Relaxed structures from a DFT study of S on O's site in SrTiO3 (Pm-3m)

They can include metastable forms and reference structures, such as a clean host or a free molecule. Learned potentials proposed many of the starting structures, and made any amorphous part.

A periodic cell (O35SSr12Ti12), relaxed in r2SCAN:
60
Lattice="3.9067 7.8133 3.9067 3.9067 3.9067 -7.8133 -3.9067 7.8133 -3.9067" pbc="T T T"
O 1.884 11.724 -9.742
O 1.98 9.741 -7.814
Sr 0.011 11.716 -7.84
Sr 3.939 11.697 -7.777
O 2.114 13.725 -7.816
Sr 3.952 15.677 -7.73
O 0.009 9.999 -5.953
O 0.014 13.516 -5.985
O 2.006 3.912 -5.889
Ti 1.67 5.852 -5.867
S 3.91 6.131 -5.894
O -1.777 7.83 -5.892
O 3.922 9.518 -5.867
Ti 1.911 9.72 -5.869
Ti 5.846 9.742 -5.869
O 2.135 11.724 -5.885
Ti 1.982 13.667 -5.901
O 3.905 13.845 -5.87
O 1.571 7.824 -5.849
Ti -1.938 9.785 -5.824
O 5.682 11.722 -5.841
Ti 5.845 13.679 -5.819
O 1.807 15.649 -5.821
O 3.89 17.504 -5.813
Sr 3.875 11.708 -3.954
Sr 0.036 11.766 -4.011
Sr -0.02 3.894 -3.865
O 1.781 5.834 -3.906
Sr -0.019 7.801 -3.885
O 5.874 9.734 -3.91
O -1.716 9.752 -3.914
O 1.95 9.792 -3.919
Sr 7.788 11.709 -3.891
O 1.907 13.657 -3.92
O 5.661 13.693 -3.908
Sr 3.852 15.667 -3.945
Sr 3.935 7.935 -3.768
O -1.83 3.919 -1.985
Ti -1.932 5.926 -1.956
Ti 1.983 5.896 -1.999
O 2.179 7.802 -1.96
O 3.901 9.947 -1.986
O -1.526 11.739 -1.975
Ti 1.845 13.699 -1.97
O -0.018 13.944 -1.96
O 1.813 3.917 -1.938
O -0.001 6.012 -1.929
O 0.132 9.451 -1.907
Ti -1.666 9.821 -1.949
Ti 2.012 9.816 -1.93
Ti 5.875 9.799 -1.929
O 1.688 11.714 -1.933
O 3.757 13.419 -1.942
O 0.004 1.829 -1.808
Sr -0.006 4.052 -0.168
O 1.977 5.871 -0.009
Sr 3.907 7.848 0.02
O 2.027 9.754 0.016
O 5.789 9.803 0.009
O 1.898 13.715 0.003

A periodic cell (O35SSr12Ti12, charge +2), relaxed in r2SCAN:
60
Lattice="3.9067 7.8133 3.9067 3.9067 3.9067 -7.8133 -3.9067 7.8133 -3.9067" pbc="T T T"
O 1.116 12.269 -9.746
O 1.982 9.854 -7.845
O 2.182 13.78 -7.824
Sr -0.11 11.594 -7.676
Sr 3.947 11.693 -7.743
Sr 3.955 15.695 -7.714
O 0.033 13.545 -5.986
O 1.994 3.904 -5.877
Ti 1.687 5.801 -5.891
O 1.975 7.734 -5.869
O -1.856 7.839 -5.871
O 3.96 9.593 -5.866
O 0.058 9.791 -5.915
Ti 1.95 9.754 -5.872
O 2.105 11.707 -5.875
Ti 1.956 13.693 -5.939
O 3.93 13.832 -5.859
S 4.023 5.819 -5.823
Ti -1.991 9.744 -5.819
O 5.721 11.731 -5.833
Ti 5.816 13.624 -5.833
O 1.839 15.64 -5.808
O 3.903 17.481 -5.786
Sr 0.054 11.806 -4.066
Sr 0.025 7.805 -3.999
O 1.772 5.833 -3.895
O 5.896 9.731 -3.901
O -1.703 9.822 -3.895
O 1.967 9.79 -3.915
Sr 3.85 11.703 -3.941
O 1.939 13.65 -3.909
O 5.697 13.675 -3.91
Sr 3.825 15.621 -3.901
O -2.03 6.002 -3.85
Sr 3.929 7.917 -3.814
O -1.795 3.944 -1.974
Ti -1.953 5.741 -1.955
Ti 1.933 5.911 -2.016
O 2.216 7.801 -1.964
O 3.909 9.917 -1.981
Ti -1.54 9.971 -1.985
O -1.513 11.787 -1.988
Ti 1.834 13.67 -1.991
O -0.012 13.909 -1.998
O 1.846 3.93 -1.934
O -0.063 6.141 -1.934
O 0.129 9.317 -1.93
Ti 2.028 9.773 -1.94
Ti 5.878 9.775 -1.944
O 1.729 11.715 -1.898
O 3.782 13.545 -1.925
O 0.005 1.873 -1.809
Sr 0.016 3.988 -0.095
O 1.955 5.883 -0.008
Sr 3.922 7.83 -0.018
O 2.017 9.758 0.022
O 5.799 9.8 0.025
Sr 3.913 11.669 0.012
Ti 1.938 5.871 1.914
Sr 3.804 7.731 3.801

A periodic cell (O35SSr12Ti12, charge +1, atomic moments summing to 0.8 μB), relaxed in r2SCAN:
60
Lattice="3.9067 7.8133 3.9067 3.9067 3.9067 -7.8133 -3.9067 7.8133 -3.9067" pbc="T T T"
O 1.918 11.725 -9.726
O 1.979 9.753 -7.816
Sr 0.02 11.692 -7.79
O 2.077 13.721 -7.815
Sr 3.947 15.688 -7.723
O 1.986 3.91 -5.892
Ti 1.641 5.849 -5.918
S 3.907 6.106 -5.884
O -1.798 7.83 -5.878
O 1.581 7.822 -5.883
O 3.915 9.519 -5.868
Ti 1.927 9.708 -5.86
Ti 5.838 9.738 -5.861
Ti -1.963 9.797 -5.851
O -0.014 9.963 -5.86
O 2.113 11.717 -5.889
O 0.026 13.533 -5.929
Ti 1.98 13.664 -5.863
Ti 5.843 13.685 -5.858
O 3.906 13.817 -5.879
O 5.691 11.712 -5.848
O 1.836 15.647 -5.818
O 3.899 17.532 -5.813
O 1.94 5.878 -3.958
Sr 3.873 11.7 -3.964
Sr 0.032 11.762 -3.979
Sr 3.849 15.677 -3.965
O 1.911 1.984 -3.889
Sr -0.018 3.901 -3.859
Sr -0.019 7.816 -3.908
O 5.877 9.741 -3.909
O -1.887 9.774 -3.868
O 1.982 9.779 -3.918
Sr 7.773 11.699 -3.924
O 1.943 13.653 -3.909
O 5.689 13.678 -3.907
Sr 3.947 7.944 -3.746
O -1.852 3.915 -1.979
O 1.833 3.92 -1.97
Ti -1.943 5.937 -1.966
Ti 2.003 5.911 -1.972
O 0.023 5.971 -2.011
O 0.135 9.475 -1.958
O 3.913 9.924 -1.974
O -1.549 11.737 -1.954
Ti 1.832 13.714 -1.961
O -0.026 13.919 -1.983
O 2.164 7.803 -1.947
Ti -1.642 9.812 -1.897
Ti 2.029 9.831 -1.938
Ti 5.883 9.811 -1.937
O 1.711 11.713 -1.934
O 3.756 13.436 -1.883
Sr -0.005 4.06 -0.187
O 1.951 5.857 -0.021
Sr 0.035 7.785 0.032
Sr 3.908 7.852 0.013
O 2.006 9.756 0.008
O 1.868 13.718 0.003
O 3.897 9.655 2.049

A periodic cell (O35SSr12Ti12, charge +3, atomic moments summing to 0.8 μB), relaxed in r2SCAN:
60
Lattice="3.9067 7.8133 3.9067 3.9067 3.9067 -7.8133 -3.9067 7.8133 -3.9067" pbc="T T T"
O 0.012 9.681 -9.693
O 1.025 12.302 -9.729
O 2.002 9.879 -7.858
Sr 3.962 11.689 -7.753
O 2.156 13.748 -7.841
Sr 3.953 15.696 -7.704
Sr -0.109 11.549 -7.619
O 0.045 13.551 -5.957
O 1.991 3.904 -5.872
Ti 1.663 5.798 -5.918
O 1.997 7.733 -5.897
O -1.872 7.832 -5.864
O 3.968 9.591 -5.873
Ti 1.966 9.747 -5.869
O 0.062 9.764 -5.866
O 2.095 11.702 -5.869
Ti 5.826 13.615 -5.871
Ti 1.964 13.686 -5.912
S 4.005 5.807 -5.811
Ti -2.003 9.736 -5.826
O 5.739 11.72 -5.846
O 3.94 13.809 -5.836
O 1.868 15.634 -5.823
Sr 0.037 7.802 -4.007
Sr 3.855 11.697 -3.954
Sr 0.06 11.788 -4.047
O 1.916 1.97 -3.877
O 1.908 5.852 -3.934
O 5.892 9.739 -3.905
O -1.818 9.803 -3.856
O 1.997 9.777 -3.91
O 1.949 13.65 -3.903
O 5.768 13.66 -3.902
Sr 3.819 15.625 -3.906
O -2.031 6.011 -3.844
Sr 3.934 7.951 -3.783
O -1.816 3.934 -1.971
Ti -1.954 5.73 -1.964
Ti 1.96 5.915 -1.983
O -0.026 6.083 -1.987
O 0.132 9.326 -1.966
O 3.921 9.898 -1.963
Ti -1.522 9.979 -1.954
O -1.513 11.779 -1.973
Ti 1.827 13.671 -1.986
O -0.012 13.884 -2.008
O 1.882 3.915 -1.942
O 2.204 7.795 -1.95
Ti 2.042 9.786 -1.948
Ti 5.892 9.783 -1.944
O 1.752 11.71 -1.894
O 3.78 13.563 -1.904
O 0.003 1.883 -1.849
Sr 0.021 4.022 -0.13
O 1.958 5.865 -0.015
Sr 3.929 7.833 -0.025
O 1.996 9.763 0.022
Sr 3.929 11.673 0.017
Ti 1.94 5.87 1.918
Sr 3.793 7.707 3.756

A periodic cell (O77SSr26Ti26), relaxed in r2SCAN:
130
Lattice="11.72 3.9067 0 0 11.72 -3.9067 3.9067 0 11.72" pbc="T T T"
O 2.061 7.822 -1.964
O 5.769 7.818 -1.958
O 7.83 9.628 -1.956
Ti 1.978 9.826 -1.951
Ti 5.874 9.808 -1.957
Ti 9.75 9.806 -1.968
O 3.938 9.862 -1.964
O 11.716 9.887 -1.956
O 6.072 11.705 -1.965
Ti 9.789 13.72 -1.955
O 7.825 13.81 -1.975
O 1.935 11.707 -1.938
O 9.645 11.733 -1.935
O 11.728 13.604 -1.94
Sr 11.715 7.942 -0.159
Sr 7.788 3.901 -0.053
Sr 3.943 3.951 -0.089
Sr 7.758 7.841 -0.062
O 2.188 1.95 -0.009
O 1.943 5.869 -0.001
O 5.837 5.863 -0.014
O 9.55 5.883 -0.017
Sr 3.9 7.839 -0.034
O 1.975 9.743 0.002
O 5.868 9.778 0.003
O 9.772 9.751 0.001
Sr 3.94 11.693 0.036
Sr 7.83 11.734 0.012
Sr 11.719 11.741 -0.016
O 9.756 13.687 -0.001
O 2.357 3.92 1.945
O 9.796 3.906 1.934
Ti 1.929 5.84 1.95
Ti 5.755 5.879 1.942
Ti 9.472 5.875 1.941
O 3.888 6.117 1.945
S 11.724 6.068 1.932
O 6.042 7.826 1.947
O 2.079 11.722 1.938
O 9.942 11.713 1.938
O 11.732 13.82 1.928
O 4.049 1.655 1.979
Ti 2.252 1.996 1.957
Ti 5.938 1.987 1.958
O 5.623 3.897 1.96
O 7.664 5.601 1.966
O 1.765 7.802 1.971
O 9.381 7.825 1.96
O 11.721 9.509 1.954
O 3.909 9.618 1.957
Ti 1.953 9.749 1.956
Ti 9.736 9.732 1.954
Ti 5.873 9.763 1.963
O 7.807 9.994 1.96
O 5.708 11.729 1.972
O 7.83 13.547 1.997
Ti 9.784 13.652 1.96
O 2.143 1.979 3.921
O 5.911 1.956 3.92
Sr 11.731 3.885 3.917
O 1.952 5.837 3.906
O 5.82 5.879 3.913
O 9.578 5.859 3.914
Sr 3.893 7.836 3.925
O 5.867 9.766 3.909
O 9.777 9.772 3.903
Sr 3.904 11.737 3.92
Sr 7.814 11.731 3.923
Sr 11.716 11.728 3.92
O 9.832 13.661 3.895
O 13.673 13.692 3.903
Sr 3.949 3.935 3.986
Sr 7.8 3.884 3.952
Sr 7.761 7.841 3.965
Sr 11.723 7.917 4.055
O 11.727 5.775 5.771
Ti 9.755 5.854 5.829
Ti 13.704 5.854 5.843
O 3.911 9.871 5.847
O 13.779 11.728 5.834
Ti 9.766 13.688 5.848
Ti 5.862 1.941 5.886
O 3.933 2.085 5.907
O 5.976 3.915 5.865
O 9.659 3.914 5.866
O 3.901 5.77 5.877
Ti 5.871 5.871 5.865
O 7.79 5.978 5.912
O 5.758 7.826 5.87
O 9.855 7.826 5.859
O 13.581 7.823 5.897
O 7.816 9.687 5.867
Ti 5.852 9.78 5.866
Ti 9.766 9.778 5.87
Ti 13.691 9.783 5.872
O 11.723 9.873 5.862
O 5.95 11.727 5.857
O 9.684 11.728 5.859
O 11.736 13.591 5.871
Ti 13.67 13.688 5.858
O 5.845 1.959 7.833
Sr 3.915 3.915 7.808
Sr 7.819 3.917 7.803
Sr 11.726 3.925 7.795
O 13.691 5.836 7.813
O 5.826 5.867 7.816
O 9.768 5.876 7.788
Sr 3.913 7.833 7.821
Sr 7.821 7.829 7.819
Sr 11.727 7.819 7.812
O 5.854 9.777 7.814
O 9.778 9.768 7.809
O 13.669 9.81 7.813
Sr 3.915 11.692 7.793
Sr 7.854 11.705 7.783
Sr 11.736 11.736 7.8
O 13.7 13.657 7.81
O 7.845 2.057 9.679
O 9.865 3.916 9.742
O 7.811 5.776 9.732
Ti 5.871 5.905 9.742
Ti 9.777 5.891 9.727
O 11.705 5.961 9.694
O 13.784 7.821 9.725
Ti 5.878 1.968 9.793
O 5.776 3.916 9.763
O 13.595 3.914 9.78
Ti 13.666 5.878 9.777
O 3.912 1.879 9.881
O 9.771 1.972 11.708

A periodic cell (O77SSr26Ti26, charge +2), relaxed in r2SCAN:
130
Lattice="11.72 3.9067 0 0 11.72 -3.9067 3.9067 0 11.72" pbc="T T T"
O 2.12 7.855 -1.96
Ti 1.949 9.635 -1.958
O 7.807 9.587 -1.952
Ti 5.846 9.823 -1.959
Ti 9.727 9.774 -1.967
O 3.856 10.061 -1.951
O 6.135 11.701 -1.961
Ti 9.778 13.665 -1.955
O 7.807 13.843 -1.968
O 5.681 7.838 -1.94
O 11.713 9.924 -1.936
O 9.601 11.724 -1.934
O 11.714 13.543 -1.947
Sr 7.764 3.886 -0.071
Sr 3.974 3.982 -0.146
Sr 11.686 7.898 -0.116
O 2.206 2.029 0.004
O 5.847 1.973 -0.007
O 9.567 5.838 -0.02
O 1.962 5.872 -0.012
O 5.823 5.859 -0.002
Sr 3.918 7.827 -0.001
Sr 7.762 7.825 -0.039
O 9.768 9.733 0.008
O 5.851 9.782 0.008
O 1.937 9.91 -0.049
Sr 7.819 11.703 0.031
Sr 11.671 11.706 0.005
O 9.743 13.665 0.006
Sr 3.959 11.697 0.105
O 1.095 0.557 1.948
Ti 2.367 2.174 1.938
O 9.819 3.889 1.943
O 2.4 3.985 1.947
Ti 9.475 5.788 1.926
Ti 1.932 5.93 1.937
Ti 5.73 5.851 1.947
O 1.808 7.839 1.89
O 5.988 7.817 1.95
O 11.754 9.581 1.943
O 9.881 11.675 1.95
O 11.718 13.753 1.946
O 4.025 1.484 1.969
Ti 5.939 1.959 1.96
O 5.593 3.888 1.974
O 7.677 5.672 1.964
S 11.819 5.824 1.961
O 3.89 6.131 1.967
O 9.755 7.708 1.968
O 3.902 9.67 1.951
Ti 5.858 9.731 1.961
Ti 9.759 9.735 1.955
Ti 1.937 9.789 1.954
O 7.842 9.796 1.962
O 2.018 11.734 1.963
O 5.808 11.707 1.989
O 7.824 13.579 1.994
Ti 9.751 13.649 1.982
O 5.88 1.948 3.923
O 2.19 2.031 3.903
O 9.572 5.811 3.925
O 5.835 5.896 3.932
Sr 3.899 7.844 3.939
Sr 7.785 7.82 3.933
O 5.864 9.755 3.922
O 9.779 9.75 3.902
O 13.657 9.787 3.896
Sr 3.892 11.73 3.907
Sr 7.802 11.705 3.909
Sr 11.701 11.735 3.915
O 9.808 13.64 3.899
O 13.663 13.664 3.883
Sr 11.617 3.806 4.043
Sr 7.778 3.867 3.961
Sr 3.965 3.982 4.042
Sr 11.711 7.91 4.018
O 11.724 5.807 5.751
Ti 9.748 5.861 5.819
Ti 13.684 5.869 5.822
O 9.828 7.813 5.843
O 3.9 9.842 5.833
O 13.735 11.728 5.843
Ti 9.746 13.69 5.848
Ti 13.632 13.667 5.838
Ti 5.852 1.935 5.896
O 3.932 2.017 5.927
O 5.937 3.917 5.874
O 9.69 3.898 5.893
O 3.893 5.811 5.876
Ti 5.87 5.867 5.876
O 7.785 5.949 5.929
O 5.787 7.845 5.927
O 13.606 7.831 5.88
O 7.802 9.704 5.868
Ti 5.848 9.76 5.86
Ti 9.759 9.772 5.861
O 11.711 9.835 5.866
Ti 13.677 9.782 5.859
O 5.927 11.741 5.851
O 9.692 11.719 5.855
O 11.721 13.599 5.858
Sr 7.859 11.698 7.723
Sr 15.516 15.524 7.666
O 5.845 1.972 7.841
Sr 3.89 3.899 7.804
Sr 7.817 3.905 7.796
Sr 11.707 3.934 7.803
O 5.807 5.887 7.826
O 9.781 5.893 7.795
O 13.67 5.867 7.811
Sr 3.869 7.787 7.789
Sr 7.842 7.802 7.788
Sr 11.716 7.826 7.797
O 9.749 9.76 7.814
O 13.663 9.802 7.817
Sr 11.722 11.722 7.787
O 13.674 13.655 7.803
O 5.824 9.923 7.859
O 7.833 2.049 9.683
O 9.858 3.919 9.734
O 13.578 3.91 9.739
Ti 5.845 5.797 9.743
O 7.796 5.763 9.711
Ti 9.759 5.909 9.721
O 11.689 6.003 9.716
O 13.801 7.819 9.749
Ti 5.859 1.922 9.789
O 5.739 3.925 9.754
Ti 13.644 5.879 9.754
O 3.905 1.874 9.876

A periodic cell (O77SSr26Ti26, charge +4), relaxed in r2SCAN:
130
Lattice="11.72 3.9067 0 0 11.72 -3.9067 3.9067 0 11.72" pbc="T T T"
O 2.072 7.825 -1.968
Ti 9.75 9.783 -1.953
O 3.854 10.001 -1.968
O 6.053 11.691 -1.994
O 7.811 13.746 -1.972
O 5.74 7.82 -1.898
Ti 1.949 9.606 -1.937
O 7.812 9.668 -1.913
Ti 5.846 9.818 -1.943
O 9.688 11.722 -1.931
O 11.72 13.605 -1.898
Ti 9.794 13.669 -1.931
Sr 7.757 3.771 -0.072
Sr 3.972 3.949 -0.059
O 9.336 5.836 -0.063
Sr 7.751 7.915 -0.063
Sr 11.699 7.933 -0.127
O 5.829 1.973 0.011
O 6.044 5.813 0.039
O 1.877 5.859 0.004
Sr 3.918 7.844 0.024
O 5.823 9.802 0.011
O 9.833 9.758 0.007
O 1.971 9.872 -0.025
Sr 7.828 11.699 0.026
Sr 11.68 11.677 0.024
O 9.736 13.657 0.017
O 2.023 2.005 0.1
Sr 3.971 11.684 0.123
Ti 9.383 5.806 1.734
O 3.92 6.064 1.844
O 9.713 3.909 1.891
O 9.651 7.725 1.911
O 1.86 7.82 1.921
O 5.977 7.816 1.935
O 7.833 9.821 1.925
O 0.889 0.616 2.014
O 3.989 1.544 2.006
Ti 5.943 1.944 1.988
Ti 2.317 2.174 1.997
O 5.677 3.885 2.01
O 2.369 3.972 1.993
S 11.704 5.822 2.032
Ti 1.948 5.928 1.957
Ti 5.757 5.857 2.019
O 11.756 9.582 2.007
O 3.91 9.681 1.997
Ti 5.87 9.737 1.976
Ti 9.756 9.715 1.973
Ti 1.968 9.764 2.008
O 2.001 11.714 1.978
O 5.808 11.709 2.025
O 9.856 11.683 1.96
O 7.816 13.594 2.032
Ti 9.743 13.601 2.004
O 11.719 13.672 2.007
O 7.715 5.747 2.373
O 10.797 5.83 3.329
O 5.909 1.909 3.933
O 2.041 2.008 3.917
O 2.038 5.879 3.916
Sr 7.767 7.876 3.94
O 5.901 9.733 3.935
O 9.747 9.753 3.898
Sr 3.904 11.702 3.922
Sr 7.798 11.693 3.928
Sr 11.706 11.726 3.935
O 9.768 13.674 3.919
O 13.663 13.657 3.911
Sr 7.775 3.778 3.993
O 5.646 5.924 3.957
Sr 3.899 7.833 3.954
Sr 3.967 3.963 4.073
Sr 11.81 8.008 4.073
Sr 11.704 3.661 4.169
O 7.867 5.898 5.6
O 9.827 7.753 5.729
O 9.728 3.931 5.785
O 3.91 9.789 5.836
O 11.723 9.819 5.848
Ti 5.841 1.921 5.915
O 3.925 1.997 5.86
O 5.932 3.909 5.873
Ti 5.915 5.853 5.878
Ti 13.671 5.861 5.851
O 13.639 7.821 5.899
Ti 5.859 9.748 5.88
O 7.813 9.721 5.911
Ti 9.772 9.763 5.87
Ti 13.722 9.786 5.902
O 5.885 11.733 5.867
O 9.712 11.704 5.866
O 13.727 11.715 5.857
O 11.712 13.604 5.88
Ti 13.645 13.642 5.869
Ti 9.733 13.668 5.879
O 3.926 5.815 6.008
Ti 9.771 5.846 6.048
O 11.724 5.8 5.966
O 5.848 7.83 5.977
Sr 15.529 15.482 7.647
Sr 7.87 11.695 7.749
Sr 3.911 3.902 7.822
O 6.035 5.843 7.825
O 9.581 5.881 7.815
O 13.791 5.853 7.816
Sr 3.888 7.782 7.814
Sr 7.83 7.828 7.83
Sr 11.74 7.866 7.824
O 9.778 9.688 7.806
O 13.616 9.794 7.831
Sr 11.734 11.706 7.814
O 13.696 13.636 7.811
O 5.793 1.974 7.871
Sr 7.799 3.845 7.854
Sr 11.722 3.863 7.861
O 5.811 9.934 7.884
O 11.676 5.94 9.539
O 3.932 5.934 9.699
Ti 13.634 5.866 9.684
Ti 5.828 1.91 9.812
O 7.794 1.992 9.773
O 5.8 3.905 9.788
O 9.813 3.905 9.75
O 13.604 3.898 9.762
Ti 5.888 5.779 9.768
O 13.743 7.808 9.766
O 7.828 5.795 9.91
Ti 9.783 5.885 9.864
O 3.871 1.905 9.953

A periodic cell (O77SSr26Ti26, charge +1, atomic moments summing to 0.8 μB), relaxed in r2SCAN:
130
Lattice="11.72 3.9067 0 0 11.72 -3.9067 3.9067 0 11.72" pbc="T T T"
O 0.01 5.958 -1.986
O 2.05 7.823 -1.964
O 7.834 9.653 -1.957
Ti 1.981 9.829 -1.953
O 3.938 9.847 -1.957
Ti 5.874 9.818 -1.959
Ti 9.754 9.818 -1.975
O 6.055 11.709 -1.956
O 11.732 13.627 -1.953
Ti 9.801 13.724 -1.957
O 7.833 13.797 -1.953
O 1.96 11.711 -1.919
O 9.673 11.735 -1.947
Sr 11.716 7.966 -0.174
Sr 7.789 3.894 -0.06
Sr 3.935 3.958 -0.072
Sr 7.763 7.865 -0.076
O 1.999 1.971 0.047
O 1.936 5.859 -0.004
O 5.869 5.867 -0.009
O 9.588 5.883 -0.012
Sr 3.897 7.847 -0.039
O 1.962 9.74 0.003
O 5.87 9.774 0
O 9.791 9.767 -0.006
Sr 3.953 11.684 0.036
Sr 7.842 11.734 0.004
Sr 11.725 11.741 -0.017
O 9.777 13.685 0.001
O 4.053 1.685 1.918
O 9.783 3.907 1.917
Ti 5.745 5.887 1.948
Ti 9.451 5.874 1.903
O 3.89 6.109 1.919
S 11.729 6.064 1.932
O 6.035 7.827 1.947
O 9.396 7.825 1.933
O 3.911 9.632 1.949
O 2.07 11.725 1.929
O 9.936 11.716 1.945
Ti 2.281 1.993 1.999
Ti 5.962 1.993 1.954
O 2.353 3.921 1.968
O 5.642 3.9 1.953
O 7.672 5.623 2.027
Ti 1.926 5.842 1.953
O 1.775 7.802 1.971
O 11.724 9.509 1.96
Ti 1.961 9.745 1.957
Ti 9.742 9.737 1.951
Ti 5.881 9.767 1.958
O 7.811 9.987 1.951
O 5.723 11.733 1.967
O 7.827 13.564 1.966
Ti 9.785 13.654 1.962
O 11.728 13.803 1.964
O 2.111 1.979 3.912
O 5.888 1.964 3.914
O 1.969 5.846 3.908
O 5.781 5.881 3.911
O 9.775 5.88 3.855
Sr 3.895 7.839 3.924
Sr 7.777 7.856 3.948
O 5.871 9.774 3.908
O 9.777 9.76 3.9
Sr 3.911 11.723 3.91
Sr 7.817 11.733 3.915
Sr 11.716 11.732 3.919
O 9.762 13.679 3.905
O 13.69 13.694 3.901
Sr 7.814 3.883 3.963
Sr 11.739 3.851 3.953
Sr 3.957 3.955 3.999
Sr 11.734 7.946 4.074
O 9.682 3.919 5.844
O 11.742 5.787 5.812
O 7.827 5.96 5.787
O 13.765 11.731 5.837
O 11.732 13.606 5.841
Ti 5.869 1.945 5.868
O 3.931 2.076 5.901
O 5.969 3.917 5.87
O 3.913 5.791 5.902
Ti 5.877 5.879 5.855
Ti 9.785 5.861 5.858
Ti 13.705 5.857 5.868
O 5.795 7.828 5.867
O 9.851 7.824 5.863
O 13.603 7.826 5.892
O 7.821 9.708 5.863
O 3.917 9.849 5.855
Ti 5.86 9.784 5.862
Ti 9.769 9.788 5.869
Ti 13.697 9.793 5.874
O 11.727 9.861 5.856
O 5.93 11.734 5.877
O 9.696 11.731 5.85
Ti 9.769 13.692 5.859
Ti 13.674 13.687 5.854
O 5.87 1.96 7.838
Sr 3.922 3.936 7.805
Sr 7.824 3.92 7.809
Sr 11.725 3.91 7.808
O 13.695 5.839 7.811
O 5.904 5.874 7.802
O 9.749 5.867 7.78
Sr 3.924 7.835 7.815
Sr 7.827 7.835 7.812
Sr 11.73 7.837 7.816
O 5.865 9.781 7.815
O 9.776 9.779 7.809
O 13.662 9.807 7.81
Sr 3.917 11.667 7.766
Sr 7.849 11.704 7.775
Sr 11.74 11.735 7.799
O 9.82 13.69 7.803
O 13.686 13.657 7.804
O 9.841 3.916 9.746
Ti 5.882 5.915 9.741
Ti 9.775 5.895 9.747
O 11.711 5.942 9.696
O 9.7 7.816 9.749
O 13.769 7.82 9.729
O 3.904 1.893 9.84
Ti 5.859 1.979 9.764
O 7.815 2.036 9.8
O 5.791 3.917 9.756
O 13.611 3.915 9.781
O 7.822 5.792 9.762
Ti 13.67 5.883 9.752

A periodic cell (O77SSr26Ti26, charge +3, atomic moments summing to 0.8 μB), relaxed in r2SCAN:
130
Lattice="11.72 3.9067 0 0 11.72 -3.9067 3.9067 0 11.72" pbc="T T T"
O 2.097 7.845 -1.959
Ti 1.94 9.623 -1.957
Ti 5.836 9.831 -1.956
Ti 9.714 9.785 -1.97
O 11.715 9.894 -1.961
O 6.103 11.707 -1.954
Ti 9.777 13.673 -1.955
O 7.804 13.831 -1.955
O 5.699 7.837 -1.944
O 7.799 9.621 -1.947
O 3.848 10.043 -1.949
O 9.621 11.726 -1.943
O 11.707 13.558 -1.949
Sr 7.759 3.88 -0.074
Sr 3.96 3.98 -0.137
Sr 11.668 7.935 -0.141
O 2.077 2.027 0.047
O 5.861 1.976 0
O 9.631 5.831 0.001
O 1.941 5.864 -0.014
O 5.829 5.856 -0.001
Sr 3.915 7.834 -0.001
Sr 7.756 7.842 -0.04
O 9.77 9.747 0.004
O 5.841 9.781 0.007
O 1.919 9.924 -0.049
Sr 7.817 11.708 0.026
Sr 11.655 11.704 0.003
O 9.743 13.658 0.013
Sr 3.96 11.695 0.101
O 9.8 3.891 1.946
Ti 9.452 5.794 1.927
Ti 1.919 5.949 1.939
O 1.808 7.844 1.875
O 5.966 7.821 1.949
O 3.89 9.686 1.948
O 1 0.581 1.958
O 4.01 1.514 1.953
Ti 5.942 1.967 1.961
Ti 2.364 2.205 1.962
O 5.602 3.894 1.975
O 2.398 3.998 1.961
O 7.67 5.7 1.995
S 11.806 5.809 1.952
Ti 5.711 5.859 1.954
O 3.88 6.129 1.951
O 9.766 7.713 1.954
O 11.746 9.591 1.952
Ti 5.854 9.733 1.957
Ti 9.75 9.735 1.957
Ti 1.932 9.792 1.96
O 7.833 9.787 1.954
O 5.809 11.71 1.988
O 9.857 11.675 1.958
O 7.806 13.593 1.982
Ti 9.732 13.638 1.989
O 11.701 13.729 1.977
O 2.103 2.016 3.879
O 5.866 1.955 3.923
O 9.705 5.82 3.891
O 5.802 5.895 3.928
Sr 3.89 7.847 3.937
Sr 7.775 7.831 3.934
O 9.763 9.743 3.905
O 5.86 9.756 3.923
O 13.661 9.798 3.898
Sr 3.887 11.721 3.898
Sr 7.794 11.704 3.904
Sr 11.688 11.736 3.915
O 9.754 13.641 3.911
O 13.663 13.659 3.884
Sr 7.776 3.865 3.974
Sr 11.69 7.939 4.043
Sr 11.596 3.77 4.102
Sr 3.959 3.99 4.054
O 11.721 5.816 5.793
O 7.804 5.923 5.847
Ti 13.666 5.873 5.844
O 3.891 9.807 5.837
O 11.705 13.618 5.841
Ti 13.62 13.66 5.835
O 1.993 0.017 5.873
Ti 5.843 1.939 5.881
O 3.91 2.005 5.898
O 5.913 3.917 5.877
O 9.695 3.893 5.889
O 3.894 5.83 5.893
Ti 5.861 5.871 5.873
Ti 9.755 5.863 5.857
O 5.808 7.842 5.935
O 9.803 7.812 5.851
O 13.619 7.829 5.863
O 7.795 9.724 5.873
Ti 5.843 9.761 5.857
Ti 9.748 9.777 5.866
O 11.703 9.817 5.863
Ti 13.665 9.787 5.863
O 5.893 11.741 5.856
O 9.701 11.718 5.86
O 13.706 11.726 5.851
Ti 9.736 13.688 5.856
Sr 15.502 15.493 7.618
Sr 7.856 11.696 7.722
O 5.84 1.97 7.842
Sr 3.886 3.91 7.803
Sr 7.807 3.898 7.802
Sr 11.692 3.919 7.823
O 5.854 5.881 7.82
O 9.766 5.887 7.797
O 13.662 5.878 7.808
Sr 3.858 7.787 7.789
Sr 7.837 7.797 7.782
Sr 11.703 7.837 7.81
O 9.74 9.763 7.819
O 13.646 9.791 7.815
Sr 11.714 11.725 7.791
O 13.654 13.662 7.801
O 5.821 9.934 7.865
O 9.823 3.916 9.74
O 13.591 3.908 9.735
Ti 5.844 5.796 9.744
O 7.797 5.783 9.737
Ti 9.747 5.909 9.746
Ti 13.645 5.882 9.737
O 11.694 5.971 9.746
O 3.892 1.895 9.847
Ti 5.837 1.925 9.768
O 7.802 2.026 9.753
O 5.757 3.923 9.758
O 13.767 7.82 9.753
